Relaxed structures: HfZr2TiN4

In HfZr2TiN4, every Ti atom was replaced by V, Mo or Ru. Each began in the structure of HfZr2TiN4, and the atoms and the lattice relaxed within its symmetry.

HfZr2TiN4 (P-6m2), relaxed in vdW-DF3-opt2 (Quantum ESPRESSO):
{"group": "P-6m2", "cell": {"a": 3.109, "c": 10.747}, "sites": [["Hf", "1a", 0, 0, 0], ["N", "2i", "2/3", "1/3", 0.1255], ["N", "2i", "2/3", "1/3", 0.3833], ["Ti", "1b", 0, 0, 0.5], ["Zr", "2h", "1/3", "2/3", 0.2558]]}

HfZr2TiN4 (P-6m2), relaxed in LDA (VASP):
{"group": "P-6m2", "cell": {"a": 3.078, "c": 10.615}, "sites": [["Hf", "1a", 0, 0, 0], ["N", "2i", "2/3", "1/3", 0.1255], ["N", "2i", "2/3", "1/3", 0.3837], ["Ti", "1b", 0, 0, 0.5], ["Zr", "2h", "1/3", "2/3", 0.256]]}

HfZr2TiN4 (P-6m2), relaxed in r2SCAN+SOC (our DFT code):
{"group": "P-6m2", "cell": {"a": 3.117, "c": 10.763}, "sites": [["Hf", "1a", 0, 0, 0], ["N", "2i", "2/3", "1/3", 0.1254], ["N", "2i", "2/3", "1/3", 0.383], ["Ti", "1b", 0, 0, 0.5], ["Zr", "2h", "1/3", "2/3", 0.2557]]}

HfZr2TiN4 (P-6m2), relaxed in HSEsol (our DFT code):
{"group": "P-6m2", "cell": {"a": 3.088, "c": 10.627}, "sites": [["Hf", "1a", 0, 0, 0], ["N", "2i", "2/3", "1/3", 0.1263], ["N", "2i", "2/3", "1/3", 0.3836], ["Ti", "1b", 0, 0, 0.5], ["Zr", "2h", "1/3", "2/3", 0.256]]}

HfZr2VN4 (P-6m2), relaxed in PBEsol (our DFT code):
{"group": "P-6m2", "cell": {"a": 3.058, "c": 10.715}, "sites": [["Hf", "1a", 0, 0, 0], ["N", "2i", "2/3", "1/3", 0.126], ["N", "2i", "2/3", "1/3", 0.388], ["V", "1b", 0, 0, 0.5], ["Zr", "2h", "1/3", "2/3", 0.2559]]}

HfZr2VN4 (P-6m2), relaxed in r2SCAN+SOC (our DFT code):
{"group": "P-6m2", "cell": {"a": 3.078, "c": 10.799}, "sites": [["Hf", "1a", 0, 0, 0], ["N", "2i", "2/3", "1/3", 0.1251], ["N", "2i", "2/3", "1/3", 0.3872], ["V", "1b", 0, 0, 0.5], ["Zr", "2h", "1/3", "2/3", 0.2555]]}

HfZr2VN4 (P-6m2), relaxed in HSE06 (our DFT code):
{"group": "P-6m2", "cell": {"a": 3.066, "c": 10.742}, "sites": [["Hf", "1a", 0, 0, 0], ["N", "2i", "2/3", "1/3", 0.1257], ["N", "2i", "2/3", "1/3", 0.3873], ["V", "1b", 0, 0, 0.5], ["Zr", "2h", "1/3", "2/3", 0.2558]]}

HfZr2MoN4 (P-6m2), relaxed in PBEsol (our DFT code):
{"group": "P-6m2", "cell": {"a": 3.071, "c": 10.911}, "sites": [["Hf", "1a", 0, 0, 0], ["Mo", "1b", 0, 0, 0.5], ["N", "2i", "2/3", "1/3", 0.1235], ["N", "2i", "2/3", "1/3", 0.3835], ["Zr", "2h", "1/3", "2/3", 0.2495]]}

HfZr2MoN4 (P-6m2), relaxed in vdW-DF3-opt2 (Quantum ESPRESSO):
{"group": "P-6m2", "cell": {"a": 3.082, "c": 10.99}, "sites": [["Hf", "1a", 0, 0, 0], ["Mo", "1b", 0, 0, 0.5], ["N", "2i", "2/3", "1/3", 0.1228], ["N", "2i", "2/3", "1/3", 0.3833], ["Zr", "2h", "1/3", "2/3", 0.2491]]}

HfZr2MoN4 (P-6m2), relaxed in LDA (VASP):
{"group": "P-6m2", "cell": {"a": 3.052, "c": 10.856}, "sites": [["Hf", "1a", 0, 0, 0], ["Mo", "1b", 0, 0, 0.5], ["N", "2i", "2/3", "1/3", 0.1229], ["N", "2i", "2/3", "1/3", 0.3835], ["Zr", "2h", "1/3", "2/3", 0.2493]]}

HfZr2MoN4 (P-6m2), relaxed in r2SCAN+SOC (our DFT code):
{"group": "P-6m2", "cell": {"a": 3.086, "c": 11.036}, "sites": [["Hf", "1a", 0, 0, 0], ["Mo", "1b", 0, 0, 0.5], ["N", "2i", "2/3", "1/3", 0.122], ["N", "2i", "2/3", "1/3", 0.3842], ["Zr", "2h", "1/3", "2/3", 0.2484]]}

HfZr2MoN4 (P-6m2), relaxed in HSEsol (our DFT code):
{"group": "P-6m2", "cell": {"a": 3.055, "c": 10.91}, "sites": [["Hf", "1a", 0, 0, 0], ["Mo", "1b", 0, 0, 0.5], ["N", "2i", "2/3", "1/3", 0.1225], ["N", "2i", "2/3", "1/3", 0.386], ["Zr", "2h", "1/3", "2/3", 0.2481]]}

HfZr2MoN4 (P-6m2), relaxed in HSE06 (our DFT code):
{"group": "P-6m2", "cell": {"a": 3.074, "c": 10.979}, "sites": [["Hf", "1a", 0, 0, 0], ["Mo", "1b", 0, 0, 0.5], ["N", "2i", "2/3", "1/3", 0.1223], ["N", "2i", "2/3", "1/3", 0.3865], ["Zr", "2h", "1/3", "2/3", 0.248]]}

HfZr2RuN4 (P-6m2), unstable to distortion according to a learned potential, relaxed in PBEsol (our DFT code):
{"group": "P-6m2", "cell": {"a": 3.126, "c": 10.58}, "sites": [["Hf", "1a", 0, 0, 0], ["N", "2i", "2/3", "1/3", 0.1259], ["N", "2i", "2/3", "1/3", 0.3813], ["Ru", "1b", 0, 0, 0.5], ["Zr", "2h", "1/3", "2/3", 0.2589]]}

HfZr2RuN4 (P-6m2), unstable to distortion according to a learned potential, relaxed in r2SCAN+SOC (our DFT code):
{"group": "P-6m2", "cell": {"a": 3.145, "c": 10.703}, "sites": [["Hf", "1a", 0, 0, 0], ["N", "2i", "2/3", "1/3", 0.1246], ["N", "2i", "2/3", "1/3", 0.3789], ["Ru", "1b", 0, 0, 0.5], ["Zr", "2h", "1/3", "2/3", 0.2586]]}

HfZr2RuN4 (P-6m2), unstable to distortion according to a learned potential, relaxed in HSE06 (our DFT code):
{"group": "P-6m2", "cell": {"a": 3.136, "c": 10.627}, "sites": [["Hf", "1a", 0, 0, 0], ["N", "2i", "2/3", "1/3", 0.1256], ["N", "2i", "2/3", "1/3", 0.3787], ["Ru", "1b", 0, 0, 0.5], ["Zr", "2h", "1/3", "2/3", 0.2597]]}

HfZr2RuN4 (P-6m2), held on the lattice of HfZr2TiN4, relaxed in r2SCAN (our DFT code):
{"group": "P-6m2", "cell": {"a": 3.118, "c": 10.766}, "sites": [["Hf", "1a", 0, 0, 0], ["N", "2i", "2/3", "1/3", 0.1246], ["N", "2i", "2/3", "1/3", 0.3794], ["Ru", "1b", 0, 0, 0.5], ["Zr", "2h", "1/3", "2/3", 0.258]]}

HfZr2RuN4 (P-6m2), held on the lattice of HfZr2TiN4, relaxed in PBEsol (our DFT code):
{"group": "P-6m2", "cell": {"a": 3.098, "c": 10.679}, "sites": [["Hf", "1a", 0, 0, 0], ["N", "2i", "2/3", "1/3", 0.1258], ["N", "2i", "2/3", "1/3", 0.3815], ["Ru", "1b", 0, 0, 0.5], ["Zr", "2h", "1/3", "2/3", 0.2581]]}

HfZr2RuN4 (P-6m2), held on the lattice of HfZr2TiN4, relaxed in r2SCAN+SOC (our DFT code):
{"group": "P-6m2", "cell": {"a": 3.117, "c": 10.763}, "sites": [["Hf", "1a", 0, 0, 0], ["N", "2i", "2/3", "1/3", 0.1245], ["N", "2i", "2/3", "1/3", 0.3793], ["Ru", "1b", 0, 0, 0.5], ["Zr", "2h", "1/3", "2/3", 0.2579]]}

HfZr2RuN4 (P-6m2), held on the lattice of HfZr2TiN4, relaxed in HSE06 (our DFT code):
{"group": "P-6m2", "cell": {"a": 3.107, "c": 10.697}, "sites": [["Hf", "1a", 0, 0, 0], ["N", "2i", "2/3", "1/3", 0.1255], ["N", "2i", "2/3", "1/3", 0.379], ["Ru", "1b", 0, 0, 0.5], ["Zr", "2h", "1/3", "2/3", 0.2589]]}
